Relaxed structures: MgSnC2N4

In MgSnC2N4, every Sn atom was replaced by Ge or Pb. Each began in the structure of MgSnC2N4, and the atoms and the lattice relaxed within its symmetry.

MgGeC2N4 (C2/m), held on the lattice of MgSnC2N4, relaxed in PBE (VASP):
{"group": "C2/m", "cell": {"a": 9.968, "b": 3.493, "c": 6.412, "beta": 101.31}, "sites": [["C", "4i", 0.2484, 0, 0.7276], ["Ge", "2a", 0, 0, 0], ["Mg", "2d", 0, 0.5, 0.5], ["N", "4i", 0.1215, 0, 0.687], ["N", "4i", 0.1244, 0.5, 0.2332]]}
